Crystal record: Hg2ZnSeTe2 (I-4m2)

The starting structure is that of HgTe (F-43m), with 1/3 of the Te replaced by Se and 1/3 of the Hg replaced by Zn in one ordered arrangement.

How was it computed?
The geometry is from PBE (VASP, 450 eV cutoff) under symmetry constraints. Values from the machine-learned potential PET-MAD-S 1.6 follow a separate relaxation.

Computing times, on virtual CPUs of a shared server
Method | k-points | One run
PBE (VASP) | 6×6×6 | 1.8 min on 1 CPU
LAK (VASP) | 6×6×6 | 10 min on 1 CPU
PET-MAD-S 1.6 | n/a | under 1 s on 1 CPU
One run is the wall time to compute the 6-atom cell from scratch, at fixed geometry with those k-points, plus any analysis of its bands, orbitals and charges, which differs between methods.

Where are the atoms?
data_Hg2ZnSeTe2
_symmetry_space_group_name_H-M 'I-4m2'
_symmetry_Int_Tables_number 119
_cell_length_a 4.5
_cell_length_b 4.5
_cell_length_c 19.154
_cell_angle_alpha 90
_cell_angle_beta 90
_cell_angle_gamma 90
loop_
_atom_site_label
_atom_site_fract_x
_atom_site_fract_y
_atom_site_fract_z
Zn1 0 0 0.5
Se1 0.5 0 0.25
Te1 0 0.5 0.0773
Hg1 0 0 0.169

Zn has 4 Te at 2.69 Å; Hg has 2 Se at 2.73 and 2 Te at 2.85 Å.

What does the calculation predict?
Method | Formation energy (eV/atom) | Bulk modulus (GPa)
PBE | −0.265 | 40
PET-MAD-S 1.6 | −0.347 | 44

What is known of its stability?
At 0 K, PBE finds no imaginary vibration at the zone centre.